Relaxed structures from a DFT study of Ge on Se's site in WSe2 (P63/mmc)

They can include metastable forms and reference structures, such as a clean host or a free molecule. Learned potentials proposed many of the starting structures, and made any amorphous part.

A periodic cell (GeSe35W18, charge +1, net moment 1 μB), relaxed in HSE06:
54
Lattice="9.9001 0 0 4.95 8.5737 0 0 0 13.1509" pbc="T T T"
Se 1.654 0.95 1.659
Se 4.952 0.953 1.662
Se 8.252 0.951 1.659
Se 3.303 3.81 1.667
Se 6.598 3.811 1.666
Se 9.902 3.812 1.661
Se 4.952 6.667 1.666
Se 8.251 6.668 1.665
Se 11.552 6.668 1.664
W 3.295 1.899 3.314
W 6.597 1.898 3.313
W 9.897 1.901 3.302
W 4.945 4.758 3.318
W 8.246 4.756 3.312
W 11.544 4.758 3.313
W 6.594 7.618 3.315
W 9.897 7.617 3.312
W 13.196 7.619 3.314
Se 1.642 0.96 4.962
Se 4.951 0.953 4.959
Se 8.261 0.96 4.96
Se 3.299 3.811 4.961
Se 6.603 3.809 4.961
Se 9.9 3.804 4.963
Se 4.95 6.671 4.962
Se 8.251 6.67 4.959
Se 11.551 6.671 4.96
Se 3.32 1.907 8.159
Se 6.577 1.899 8.161
Se 4.952 4.761 8.215
Se 8.224 4.782 8.163
Se 11.57 4.779 8.159
Se 6.606 7.592 8.161
Se 9.892 7.611 8.217
Se 13.189 7.604 8.162
Ge 9.912 1.909 8.454
W 1.793 0.877 9.831
W 8.136 0.892 9.826
W 4.955 0.98 9.84
W 3.282 3.797 9.833
W 6.627 3.791 9.833
W 9.908 3.98 9.829
W 4.952 6.703 9.832
W 8.215 6.651 9.843
W 11.582 6.657 9.841
Se 9.907 1.913 11.31
Se 3.32 1.915 11.515
Se 6.582 1.909 11.514
Se 4.95 4.763 11.455
Se 8.226 4.777 11.514
Se 11.573 4.777 11.516
Se 6.601 7.593 11.514
Se 9.895 7.615 11.468
Se 13.195 7.604 11.509

A periodic cell (GeSe35W18), relaxed in HSE06:
54
Lattice="9.9001 0 0 4.95 8.5737 0 0 0 13.1509" pbc="T T T"
Se 1.654 0.951 1.656
Se 4.951 0.954 1.659
Se 8.25 0.952 1.655
Se 3.301 3.811 1.662
Se 6.6 3.811 1.662
Se 9.901 3.814 1.655
Se 4.951 6.667 1.662
Se 8.251 6.669 1.661
Se 11.551 6.669 1.66
W 3.294 1.899 3.312
W 6.598 1.899 3.311
W 9.897 1.902 3.299
W 4.945 4.757 3.315
W 8.247 4.755 3.311
W 11.543 4.758 3.312
W 6.594 7.618 3.312
W 9.896 7.617 3.309
W 13.196 7.618 3.312
Se 1.642 0.959 4.96
Se 4.952 0.952 4.958
Se 8.263 0.959 4.96
Se 3.299 3.809 4.961
Se 6.603 3.808 4.96
Se 9.901 3.801 4.962
Se 4.951 6.67 4.96
Se 8.253 6.669 4.957
Se 11.551 6.67 4.958
Se 3.321 1.908 8.167
Se 6.579 1.902 8.165
Se 4.954 4.766 8.206
Se 8.223 4.783 8.163
Se 11.567 4.779 8.167
Se 6.606 7.589 8.161
Se 9.893 7.615 8.218
Se 13.189 7.603 8.164
Ge 9.914 1.915 8.461
W 1.776 0.875 9.83
W 8.147 0.893 9.829
W 4.957 0.988 9.844
W 3.293 3.806 9.832
W 6.623 3.797 9.834
W 9.898 3.963 9.829
W 4.952 6.699 9.833
W 8.22 6.652 9.845
W 11.585 6.657 9.844
Se 9.906 1.909 11.345
Se 3.318 1.915 11.509
Se 6.585 1.91 11.512
Se 4.952 4.763 11.465
Se 8.224 4.773 11.515
Se 11.572 4.772 11.509
Se 6.597 7.591 11.515
Se 9.894 7.614 11.469
Se 13.199 7.602 11.512

A periodic cell (GeSe35W18, charge -1, net moment 1 μB), relaxed in HSE06:
54
Lattice="9.9001 0 0 4.95 8.5737 0 0 0 13.1509" pbc="T T T"
Se 1.655 0.948 1.66
Se 4.955 0.949 1.662
Se 8.255 0.949 1.661
Se 3.303 3.805 1.664
Se 6.605 3.804 1.663
Se 9.905 3.807 1.659
Se 4.954 6.664 1.664
Se 8.254 6.663 1.663
Se 11.556 6.664 1.663
W 3.298 1.894 3.317
W 6.603 1.894 3.317
W 9.901 1.897 3.312
W 4.95 4.753 3.315
W 8.253 4.751 3.315
W 11.547 4.753 3.317
W 6.599 7.615 3.316
W 9.901 7.612 3.314
W 13.2 7.615 3.316
Se 4.955 0.947 4.967
Se 1.646 0.953 4.975
Se 8.265 0.953 4.975
Se 3.305 3.805 4.966
Se 6.606 3.804 4.966
Se 9.905 3.797 4.974
Se 4.955 6.664 4.966
Se 8.255 6.664 4.965
Se 11.555 6.664 4.967
Se 3.286 1.893 8.182
Se 6.594 1.893 8.18
Ge 9.896 1.897 8.184
Se 11.54 4.747 8.184
Se 4.941 4.751 8.185
Se 8.235 4.75 8.188
Se 6.588 7.604 8.187
Se 9.889 7.607 8.202
Se 13.192 7.61 8.18
W 1.668 0.926 9.833
W 8.236 0.94 9.826
W 4.949 0.956 9.841
W 3.3 3.804 9.83
W 6.588 3.802 9.833
W 9.892 3.832 9.834
W 4.942 6.655 9.833
W 8.237 6.657 9.844
W 11.557 6.659 9.842
Se 9.895 1.895 11.449
Se 3.297 1.9 11.488
Se 6.589 1.901 11.491
Se 4.938 4.748 11.486
Se 8.226 4.75 11.491
Se 11.553 4.752 11.488
Se 6.582 7.595 11.491
Se 9.892 7.609 11.482
Se 13.198 7.603 11.49

A periodic cell (GeSe35W18, charge -2), relaxed in HSE06:
54
Lattice="9.9001 0 0 4.95 8.5737 0 0 0 13.1509" pbc="T T T"
Se 1.647 0.955 1.645
Se 4.953 0.952 1.645
Se 8.257 0.956 1.646
Se 3.3 3.806 1.646
Se 6.606 3.805 1.644
Se 9.904 3.804 1.644
Se 4.951 6.672 1.645
Se 8.249 6.665 1.647
Se 11.555 6.666 1.645
W 3.295 1.894 3.3
W 6.602 1.895 3.3
W 9.898 1.901 3.308
W 4.951 4.759 3.291
W 8.253 4.751 3.299
W 11.545 4.755 3.3
W 6.596 7.622 3.298
W 9.899 7.614 3.297
W 13.198 7.621 3.298
Se 3.307 3.809 4.948
Se 6.601 3.808 4.95
Se 8.253 6.666 4.949
Se 4.953 0.947 4.954
Se 1.645 0.956 4.973
Se 8.26 0.955 4.975
Se 9.904 3.799 4.97
Se 4.951 6.665 4.95
Se 11.552 6.668 4.952
Ge 9.899 1.902 8.047
Se 3.276 1.899 8.2
Se 6.623 1.901 8.196
Se 8.258 4.742 8.213
Se 11.536 4.74 8.204
Se 4.947 4.757 8.197
Se 6.588 7.632 8.211
Se 9.899 7.617 8.214
Se 13.21 7.636 8.199
W 8.279 0.968 9.848
W 3.311 3.813 9.848
W 6.593 3.812 9.85
W 1.637 0.963 9.853
W 4.959 0.962 9.853
W 9.904 3.795 9.855
W 4.951 6.657 9.851
W 8.251 6.669 9.858
W 11.562 6.669 9.854
Se 3.301 1.904 11.496
Se 6.603 1.906 11.498
Se 9.902 1.903 11.502
Se 4.945 4.755 11.505
Se 8.24 4.754 11.497
Se 11.556 4.758 11.497
Se 6.589 7.613 11.497
Se 9.903 7.619 11.495
Se 13.206 7.617 11.499

A periodic cell (GeSe35W18, charge +2), relaxed in HSE06:
54
Lattice="9.9001 0 0 4.95 8.5737 0 0 0 13.1509" pbc="T T T"
Se 1.664 0.949 1.682
Se 8.256 0.95 1.683
Se 4.96 0.954 1.692
Se 3.307 3.806 1.69
Se 6.61 3.804 1.688
Se 9.909 3.814 1.679
Se 4.958 6.665 1.69
Se 8.259 6.668 1.691
Se 11.559 6.667 1.691
W 3.3 1.896 3.344
W 6.606 1.895 3.344
W 9.906 1.902 3.325
W 4.953 4.752 3.34
W 8.254 4.754 3.339
W 11.548 4.755 3.342
W 6.599 7.618 3.34
W 9.903 7.617 3.341
W 13.202 7.619 3.343
Se 1.641 0.962 4.979
Se 4.96 0.953 4.985
Se 8.28 0.965 4.98
Se 3.308 3.811 4.979
Se 6.612 3.81 4.979
Se 9.908 3.796 4.977
Se 4.959 6.668 4.977
Se 8.259 6.669 4.978
Se 11.558 6.67 4.981
Ge 9.903 1.973 7.931
Se 3.228 1.878 8.189
Se 6.67 1.906 8.207
Se 4.939 4.764 8.19
Se 8.235 4.77 8.157
Se 11.519 4.758 8.171
Se 6.574 7.596 8.152
Se 9.89 7.629 8.173
Se 13.225 7.61 8.175
W 1.527 0.883 9.835
W 8.406 0.931 9.838
W 4.949 0.975 9.808
W 3.269 3.808 9.813
W 6.623 3.84 9.82
W 9.859 3.814 9.817
W 4.965 6.7 9.834
W 8.24 6.675 9.822
W 11.55 6.675 9.817
Se 3.257 1.887 11.444
Se 6.632 1.897 11.44
Se 9.903 1.926 11.533
Se 4.936 4.754 11.465
Se 8.233 4.771 11.497
Se 11.531 4.764 11.468
Se 6.606 7.617 11.51
Se 9.894 7.641 11.458
Se 13.179 7.625 11.481

A periodic cell (GeSe35W18, net moment 2 μB), relaxed in HSE06:
54
Lattice="9.9001 0 0 4.95 8.5737 0 0 0 13.1509" pbc="T T T"
Se 1.656 0.951 1.66
Se 4.954 0.952 1.663
Se 8.253 0.951 1.661
Se 3.304 3.81 1.663
Se 6.604 3.809 1.663
Se 9.904 3.811 1.659
Se 4.954 6.668 1.663
Se 8.253 6.667 1.663
Se 11.554 6.668 1.663
W 3.297 1.899 3.314
W 6.6 1.899 3.314
W 9.899 1.9 3.307
W 4.949 4.757 3.314
W 8.249 4.755 3.313
W 11.547 4.756 3.313
W 6.597 7.616 3.313
W 9.898 7.615 3.313
W 13.199 7.616 3.314
Se 1.647 0.956 4.964
Se 4.954 0.951 4.961
Se 8.262 0.956 4.964
Se 3.304 3.809 4.962
Se 6.605 3.809 4.963
Se 9.904 3.802 4.964
Se 4.954 6.668 4.962
Se 8.254 6.667 4.962
Se 11.553 6.667 4.961
Ge 9.852 1.861 8.12
Se 3.296 1.914 8.177
Se 6.585 1.894 8.168
Se 8.264 4.743 8.194
Se 11.556 4.745 8.18
Se 4.954 4.762 8.198
Se 6.596 7.639 8.193
Se 9.892 7.611 8.195
Se 13.185 7.612 8.17
W 8.234 0.95 9.823
W 1.681 0.99 9.848
W 4.95 0.96 9.838
W 3.296 3.803 9.838
W 6.612 3.785 9.83
W 4.938 6.688 9.827
W 8.249 6.666 9.84
W 11.559 6.66 9.838
W 9.943 3.816 9.853
Se 3.313 1.909 11.506
Se 6.59 1.903 11.495
Se 9.893 1.897 11.471
Se 4.961 4.767 11.466
Se 8.253 4.753 11.488
Se 11.563 4.764 11.507
Se 6.595 7.626 11.484
Se 9.894 7.611 11.481
Se 13.198 7.61 11.491

A periodic cell (GeSe35W18, charge +1, net moment 3 μB), relaxed in HSE06:
54
Lattice="9.9001 0 0 4.95 8.5737 0 0 0 13.1509" pbc="T T T"
Se 1.654 0.952 1.678
Se 4.951 0.953 1.685
Se 8.249 0.952 1.679
Se 3.3 3.81 1.684
Se 6.602 3.809 1.682
Se 9.902 3.813 1.677
Se 4.95 6.669 1.682
Se 8.251 6.668 1.684
Se 11.551 6.668 1.685
W 3.294 1.9 3.337
W 6.599 1.899 3.335
W 9.898 1.902 3.326
W 4.947 4.759 3.333
W 8.247 4.755 3.333
W 11.545 4.757 3.336
W 6.594 7.618 3.333
W 9.896 7.617 3.335
W 13.196 7.619 3.335
Se 1.64 0.959 4.98
Se 4.952 0.954 4.981
Se 8.263 0.96 4.981
Se 3.303 3.812 4.979
Se 6.602 3.811 4.979
Se 9.901 3.799 4.98
Se 4.952 6.67 4.979
Se 8.251 6.669 4.979
Se 11.552 6.67 4.981
Ge 9.902 1.903 7.913
Se 3.271 1.898 8.18
Se 6.624 1.903 8.175
Se 8.261 4.744 8.174
Se 11.531 4.737 8.179
Se 4.954 4.764 8.198
Se 6.591 7.637 8.173
Se 9.894 7.613 8.179
Se 13.211 7.641 8.175
W 1.609 0.972 9.843
W 4.956 0.962 9.818
W 8.306 0.986 9.834
W 3.28 3.801 9.825
W 6.636 3.8 9.824
W 9.895 3.765 9.845
W 4.958 6.706 9.825
W 8.246 6.667 9.828
W 11.562 6.668 9.819
Se 3.296 1.896 11.477
Se 6.607 1.893 11.477
Se 9.898 1.902 11.526
Se 4.956 4.768 11.456
Se 8.258 4.761 11.492
Se 11.54 4.761 11.479
Se 6.603 7.63 11.491
Se 9.9 7.618 11.463
Se 13.193 7.634 11.477

A periodic cell (GeSe35W18, charge +1, net moment 1 μB), relaxed in DD-RSH-CAM:
54
Lattice="9.9001 0 0 4.95 8.5737 0 0 0 13.1509" pbc="T T T"
Se 1.653 0.951 1.652
Se 4.952 0.953 1.655
Se 8.252 0.952 1.652
Se 3.303 3.81 1.659
Se 6.599 3.811 1.658
Se 9.902 3.812 1.653
Se 4.952 6.668 1.658
Se 8.251 6.668 1.658
Se 11.553 6.669 1.657
W 3.295 1.899 3.311
W 6.597 1.899 3.31
W 9.897 1.901 3.3
W 4.945 4.758 3.314
W 8.246 4.756 3.31
W 11.544 4.757 3.31
W 6.594 7.618 3.312
W 9.896 7.617 3.309
W 13.197 7.619 3.311
Se 1.643 0.96 4.964
Se 4.952 0.953 4.96
Se 8.261 0.96 4.963
Se 3.299 3.811 4.963
Se 6.603 3.81 4.963
Se 9.901 3.804 4.964
Se 4.951 6.671 4.964
Se 8.252 6.67 4.96
Se 11.551 6.671 4.961
Se 3.32 1.906 8.159
Se 6.577 1.899 8.16
Se 4.951 4.761 8.213
Se 8.226 4.781 8.162
Se 11.569 4.779 8.158
Se 6.606 7.593 8.16
Se 9.892 7.611 8.214
Se 13.189 7.603 8.161
Ge 9.91 1.907 8.456
W 1.794 0.878 9.835
W 8.133 0.89 9.83
W 4.956 0.98 9.843
W 3.282 3.798 9.837
W 6.626 3.793 9.836
W 9.909 3.979 9.832
W 4.953 6.701 9.836
W 8.214 6.651 9.845
W 11.583 6.658 9.843
Se 9.906 1.911 11.315
Se 3.321 1.914 11.522
Se 6.58 1.909 11.52
Se 4.949 4.762 11.463
Se 8.227 4.777 11.519
Se 11.572 4.778 11.522
Se 6.601 7.593 11.521
Se 9.895 7.614 11.474
Se 13.195 7.602 11.516

A periodic cell (GeSe35W18), relaxed in DD-RSH-CAM:
54
Lattice="9.9001 0 0 4.95 8.5737 0 0 0 13.1509" pbc="T T T"
Se 1.655 0.952 1.652
Se 4.952 0.955 1.656
Se 8.25 0.953 1.651
Se 3.301 3.811 1.659
Se 6.6 3.811 1.658
Se 9.902 3.814 1.651
Se 4.951 6.667 1.659
Se 8.251 6.669 1.657
Se 11.552 6.669 1.656
W 3.294 1.899 3.313
W 6.598 1.899 3.312
W 9.897 1.902 3.299
W 4.945 4.756 3.316
W 8.247 4.755 3.312
W 11.543 4.758 3.312
W 6.594 7.618 3.312
W 9.896 7.617 3.309
W 13.196 7.619 3.312
Se 1.641 0.959 4.965
Se 4.952 0.953 4.962
Se 8.264 0.96 4.964
Se 3.299 3.809 4.965
Se 6.604 3.808 4.964
Se 9.902 3.801 4.966
Se 4.951 6.67 4.964
Se 8.253 6.669 4.961
Se 11.551 6.67 4.963
Se 3.32 1.907 8.163
Se 6.579 1.901 8.161
Se 4.954 4.766 8.203
Se 8.223 4.783 8.159
Se 11.566 4.778 8.163
Se 6.606 7.589 8.157
Se 9.893 7.615 8.214
Se 13.188 7.603 8.159
Ge 9.914 1.915 8.446
W 1.777 0.875 9.831
W 8.147 0.893 9.83
W 4.957 0.988 9.844
W 3.293 3.805 9.831
W 6.624 3.797 9.834
W 9.898 3.963 9.83
W 4.952 6.699 9.833
W 8.219 6.652 9.845
W 11.586 6.657 9.844
Se 9.906 1.909 11.345
Se 3.318 1.915 11.514
Se 6.584 1.91 11.517
Se 4.951 4.763 11.468
Se 8.223 4.773 11.519
Se 11.572 4.772 11.513
Se 6.597 7.59 11.52
Se 9.894 7.614 11.473
Se 13.199 7.601 11.517

A periodic cell (GeSe35W18, charge -1, net moment 1 μB), relaxed in DD-RSH-CAM:
54
Lattice="9.9001 0 0 4.95 8.5737 0 0 0 13.1509" pbc="T T T"
Se 1.656 0.948 1.654
Se 4.956 0.95 1.656
Se 8.255 0.949 1.654
Se 3.304 3.806 1.657
Se 6.605 3.805 1.656
Se 9.906 3.807 1.653
Se 4.955 6.664 1.657
Se 8.254 6.664 1.656
Se 11.556 6.664 1.655
W 3.299 1.895 3.313
W 6.602 1.895 3.313
W 9.901 1.897 3.309
W 4.95 4.753 3.312
W 8.252 4.752 3.312
W 11.548 4.753 3.313
W 6.599 7.614 3.312
W 9.901 7.612 3.311
W 13.2 7.614 3.313
Se 4.956 0.948 4.967
Se 1.649 0.951 4.972
Se 8.263 0.952 4.973
Se 3.305 3.805 4.967
Se 6.606 3.805 4.967
Se 9.905 3.799 4.972
Se 4.955 6.664 4.967
Se 8.256 6.664 4.965
Se 11.555 6.664 4.967
Se 3.287 1.892 8.18
Se 6.593 1.893 8.178
Ge 9.895 1.897 8.192
Se 11.539 4.748 8.182
Se 4.94 4.751 8.185
Se 8.235 4.751 8.185
Se 6.589 7.604 8.184
Se 9.889 7.607 8.2
Se 13.192 7.61 8.179
W 1.672 0.925 9.839
W 8.227 0.934 9.837
W 4.948 0.956 9.843
W 3.3 3.804 9.834
W 6.591 3.801 9.836
W 9.892 3.838 9.84
W 4.944 6.657 9.836
W 8.238 6.657 9.846
W 11.557 6.658 9.844
Se 3.299 1.901 11.497
Se 6.585 1.902 11.5
Se 9.894 1.895 11.455
Se 4.938 4.748 11.49
Se 8.223 4.752 11.499
Se 11.555 4.753 11.497
Se 6.583 7.593 11.499
Se 9.891 7.608 11.488
Se 13.197 7.598 11.499

A periodic cell (GeSe35W18, charge -2), relaxed in DD-RSH-CAM:
54
Lattice="9.9001 0 0 4.95 8.5737 0 0 0 13.1509" pbc="T T T"
Se 1.648 0.955 1.642
Se 4.954 0.952 1.642
Se 8.257 0.955 1.643
Se 3.3 3.807 1.643
Se 6.606 3.806 1.641
Se 9.904 3.805 1.642
Se 4.952 6.671 1.641
Se 8.25 6.666 1.643
Se 11.555 6.667 1.642
W 3.296 1.895 3.3
W 6.601 1.897 3.3
W 9.898 1.9 3.308
W 4.95 4.758 3.292
W 8.252 4.752 3.299
W 11.545 4.755 3.3
W 6.596 7.62 3.298
W 9.899 7.614 3.298
W 13.198 7.619 3.298
Se 4.954 0.948 4.957
Se 1.647 0.954 4.972
Se 8.259 0.954 4.974
Se 3.307 3.809 4.952
Se 6.601 3.809 4.954
Se 9.904 3.801 4.97
Se 4.952 6.665 4.954
Se 8.254 6.667 4.953
Se 11.553 6.667 4.955
Ge 9.898 1.902 8.044
Se 3.276 1.898 8.195
Se 6.622 1.9 8.191
Se 8.258 4.743 8.207
Se 11.536 4.741 8.199
Se 4.946 4.757 8.196
Se 6.59 7.632 8.206
Se 9.899 7.617 8.208
Se 13.209 7.635 8.195
W 3.309 3.812 9.848
W 6.595 3.811 9.85
W 1.641 0.961 9.856
W 4.958 0.959 9.852
W 8.274 0.965 9.853
W 9.904 3.798 9.859
W 4.951 6.66 9.851
W 8.254 6.67 9.857
W 11.56 6.67 9.853
Se 3.303 1.905 11.501
Se 6.599 1.907 11.504
Se 9.901 1.902 11.505
Se 4.945 4.755 11.505
Se 8.237 4.755 11.502
Se 11.558 4.759 11.502
Se 6.59 7.61 11.502
Se 9.903 7.619 11.498
Se 13.206 7.613 11.504

A periodic cell (GeSe35W18, charge +2), relaxed in DD-RSH-CAM:
54
Lattice="9.9001 0 0 4.95 8.5737 0 0 0 13.1509" pbc="T T T"
Se 1.665 0.949 1.677
Se 8.256 0.95 1.679
Se 4.96 0.954 1.687
Se 3.307 3.806 1.686
Se 6.61 3.804 1.684
Se 9.909 3.815 1.674
Se 4.958 6.665 1.686
Se 8.26 6.669 1.686
Se 11.56 6.668 1.686
W 3.3 1.896 3.344
W 6.606 1.895 3.344
W 9.906 1.902 3.323
W 4.953 4.752 3.341
W 8.254 4.754 3.338
W 11.548 4.755 3.342
W 6.599 7.617 3.339
W 9.903 7.617 3.34
W 13.202 7.619 3.343
Se 1.641 0.962 4.982
Se 4.961 0.953 4.989
Se 8.281 0.965 4.983
Se 3.309 3.812 4.982
Se 6.612 3.81 4.983
Se 9.908 3.796 4.98
Se 4.96 6.669 4.98
Se 8.259 6.669 4.981
Se 11.558 6.67 4.985
Ge 9.903 1.971 7.924
Se 6.574 7.596 8.147
Se 3.229 1.878 8.186
Se 6.668 1.906 8.205
Se 4.939 4.764 8.187
Se 8.235 4.77 8.152
Se 11.518 4.757 8.167
Se 9.889 7.628 8.169
Se 13.224 7.61 8.172
W 1.529 0.882 9.834
W 8.404 0.934 9.838
W 4.949 0.973 9.81
W 3.269 3.807 9.813
W 6.625 3.841 9.82
W 9.857 3.816 9.819
W 4.966 6.701 9.834
W 8.239 6.674 9.822
W 11.55 6.676 9.817
Se 3.257 1.887 11.449
Se 6.631 1.897 11.446
Se 9.902 1.926 11.536
Se 4.936 4.754 11.469
Se 8.232 4.772 11.504
Se 11.53 4.764 11.473
Se 6.606 7.617 11.515
Se 9.893 7.639 11.464
Se 13.178 7.626 11.485

A periodic cell (GeSe35W18, net moment 2 μB), relaxed in DD-RSH-CAM:
54
Lattice="9.9001 0 0 4.95 8.5737 0 0 0 13.1509" pbc="T T T"
Se 1.656 0.951 1.656
Se 4.955 0.953 1.66
Se 8.253 0.951 1.657
Se 3.304 3.81 1.66
Se 6.604 3.809 1.66
Se 9.905 3.812 1.655
Se 4.954 6.668 1.66
Se 8.253 6.667 1.659
Se 11.555 6.668 1.66
W 3.297 1.899 3.315
W 6.6 1.899 3.315
W 9.899 1.9 3.307
W 4.949 4.757 3.315
W 8.249 4.755 3.314
W 11.547 4.756 3.314
W 6.597 7.616 3.314
W 9.898 7.615 3.313
W 13.199 7.616 3.315
Se 1.647 0.956 4.968
Se 4.954 0.951 4.966
Se 8.263 0.957 4.969
Se 3.304 3.81 4.966
Se 6.605 3.81 4.967
Se 9.905 3.801 4.968
Se 4.955 6.668 4.967
Se 8.254 6.667 4.966
Se 11.554 6.668 4.966
Ge 9.853 1.862 8.103
Se 3.295 1.913 8.174
Se 6.585 1.893 8.163
Se 8.264 4.743 8.19
Se 11.555 4.744 8.176
Se 4.953 4.761 8.195
Se 6.596 7.639 8.188
Se 9.891 7.61 8.192
Se 13.185 7.613 8.165
W 1.679 0.99 9.848
W 4.951 0.961 9.838
W 8.235 0.95 9.824
W 3.294 3.803 9.838
W 6.613 3.785 9.829
W 4.938 6.689 9.827
W 8.249 6.666 9.84
W 11.56 6.66 9.838
W 9.942 3.814 9.853
Se 3.313 1.908 11.51
Se 6.591 1.903 11.5
Se 9.893 1.897 11.474
Se 4.96 4.767 11.469
Se 8.253 4.752 11.492
Se 11.562 4.764 11.511
Se 6.594 7.626 11.489
Se 9.894 7.611 11.484
Se 13.198 7.61 11.496

A periodic cell (GeSe35W18, charge +1, net moment 3 μB), relaxed in DD-RSH-CAM:
54
Lattice="9.9001 0 0 4.95 8.5737 0 0 0 13.1509" pbc="T T T"
Se 1.655 0.952 1.671
Se 4.952 0.954 1.677
Se 8.249 0.952 1.671
Se 3.3 3.81 1.676
Se 6.602 3.81 1.674
Se 9.902 3.814 1.67
Se 4.951 6.669 1.674
Se 8.252 6.669 1.677
Se 11.552 6.669 1.677
W 3.294 1.9 3.333
W 6.598 1.9 3.332
W 9.897 1.902 3.32
W 4.946 4.758 3.33
W 8.246 4.755 3.33
W 11.545 4.757 3.332
W 6.594 7.618 3.33
W 9.896 7.617 3.332
W 13.196 7.618 3.331
Se 1.64 0.959 4.979
Se 4.953 0.954 4.982
Se 8.263 0.96 4.979
Se 3.303 3.812 4.98
Se 6.602 3.811 4.98
Se 9.902 3.799 4.979
Se 4.952 6.67 4.98
Se 8.251 6.669 4.98
Se 11.552 6.67 4.981
Ge 9.898 1.902 7.908
Se 3.273 1.9 8.177
Se 6.622 1.904 8.174
Se 8.258 4.745 8.172
Se 11.533 4.739 8.176
Se 4.953 4.764 8.192
Se 6.591 7.633 8.172
Se 9.894 7.614 8.175
Se 13.212 7.638 8.173
W 1.613 0.969 9.849
W 4.955 0.961 9.821
W 8.3 0.982 9.841
W 3.284 3.803 9.828
W 6.631 3.802 9.828
W 4.957 6.7 9.828
W 8.248 6.668 9.832
W 11.56 6.668 9.823
W 9.896 3.774 9.852
Se 3.297 1.898 11.487
Se 6.604 1.895 11.486
Se 9.898 1.903 11.53
Se 4.956 4.768 11.467
Se 8.255 4.762 11.502
Se 11.544 4.762 11.49
Se 6.603 7.626 11.501
Se 9.9 7.619 11.471
Se 13.194 7.63 11.487
